Relaxed structures: MoB2

In MoB2, one B atom in 16 was replaced by C, O or S. All runs used one cell of 24 atoms, in which the atoms and the lattice relaxed.

C substituting for B in MoB2 (P6/mmm), 1 in 16, relaxed in LAK (VASP):
{"group": "P-6m2", "cell": {"a": 6.04, "c": 6.801}, "sites": [["B", "1b", 0, 0, 0.5], ["B", "1c", "1/3", "2/3", 0], ["B", "1d", "1/3", "2/3", 0.5], ["B", "3j", 0.0041, 0.502, 0], ["B", "3j", 0.3141, 0.1571, 0], ["B", "3k", 0.337, 0.1685, 0.5], ["B", "3k", 0.5033, 0.0066, 0.5], ["C", "1a", 0, 0, 0], ["Mo", "2i", "2/3", "1/3", 0.2388], ["Mo", "6n", 0.1708, 0.3415, 0.2699]]}

O substituting for B in MoB2 (P6/mmm), 1 in 16, relaxed in r2SCAN (VASP):
{"group": "P-6m2", "cell": {"a": 6.086, "c": 6.685}, "sites": [["B", "1b", 0, 0, 0.5], ["B", "1c", "1/3", "2/3", 0], ["B", "1d", "1/3", "2/3", 0.5], ["B", "3j", 0.0019, 0.5009, 0], ["B", "3j", 0.3381, 0.1691, 0], ["B", "3k", 0.3318, 0.1659, 0.5], ["B", "3k", 0.5028, 0.0055, 0.5], ["Mo", "2i", "2/3", "1/3", 0.2614], ["Mo", "6n", 0.1759, 0.3519, 0.2734], ["O", "1a", 0, 0, 0]]}

O substituting for B in MoB2 (P6/mmm), 1 in 16, relaxed in PBEsol (VASP):
{"group": "P-6m2", "cell": {"a": 6.075, "c": 6.603}, "sites": [["B", "1b", 0, 0, 0.5], ["B", "1c", "1/3", "2/3", 0], ["B", "1d", "1/3", "2/3", 0.5], ["B", "3j", 0.002, 0.501, 0], ["B", "3j", 0.3332, 0.1666, 0], ["B", "3k", 0.3317, 0.1659, 0.5], ["B", "3k", 0.5029, 0.0058, 0.5], ["Mo", "2i", "2/3", "1/3", 0.2579], ["Mo", "6n", 0.1757, 0.3513, 0.2712], ["O", "1a", 0, 0, 0]]}

O substituting for B in MoB2 (P6/mmm), 1 in 16, relaxed in LAK (VASP):
{"group": "P-6m2", "cell": {"a": 6.112, "c": 6.761}, "sites": [["B", "1b", 0, 0, 0.5], ["B", "1c", "1/3", "2/3", 0], ["B", "1d", "1/3", "2/3", 0.5], ["B", "3j", 0.0021, 0.5011, 0], ["B", "3j", 0.3419, 0.171, 0], ["B", "3k", 0.3319, 0.166, 0.5], ["B", "3k", 0.5026, 0.0052, 0.5], ["Mo", "2i", "2/3", "1/3", 0.2621], ["Mo", "6n", 0.1761, 0.3522, 0.273], ["O", "1a", 0, 0, 0]]}

S substituting for B in MoB2 (P6/mmm), 1 in 16, relaxed in r2SCAN (VASP) (doubtful):
{"group": "P3m1", "cell": {"a": 6.099, "c": 7.511}, "sites": [["B", "1b", "1/3", "2/3", 0.78], ["B", "1c", "2/3", "1/3", 0.2189], ["B", "1c", "2/3", "1/3", 0.7903], ["B", "3d", 0.1628, 0.3256, 0.7636], ["B", "3d", 0.1673, 0.3347, 0.1848], ["B", "3d", 0.3259, 0.1629, 0.7618], ["B", "3d", 0.342, 0.171, 0.2085], ["Mo", "1a", 0, 0, 0.364], ["Mo", "1a", 0, 0, 0.9642], ["Mo", "3d", 0.003, 0.5015, 0.9863], ["Mo", "3d", 0.5003, 0.0006, 0.5894], ["S", "1b", "1/3", "2/3", 0.3683]]}

S substituting for B in MoB2 (P6/mmm), 1 in 16, relaxed in PBEsol (VASP):
{"group": "P3m1", "cell": {"a": 6.077, "c": 7.176}, "sites": [["B", "1b", "1/3", "2/3", 0.7727], ["B", "1c", "2/3", "1/3", 0.2409], ["B", "1c", "2/3", "1/3", 0.7819], ["B", "3d", 0.1634, 0.3268, 0.757], ["B", "3d", 0.1683, 0.3366, 0.1992], ["B", "3d", 0.3245, 0.1623, 0.7552], ["B", "3d", 0.3422, 0.1711, 0.2231], ["Mo", "1a", 0, 0, 0.3908], ["Mo", "1a", 0, 0, 0.9677], ["Mo", "3d", 0.5012, 0.0023, 0.9847], ["Mo", "3d", 0.5032, 0.0064, 0.5723], ["S", "1b", "1/3", "2/3", 0.3404]]}
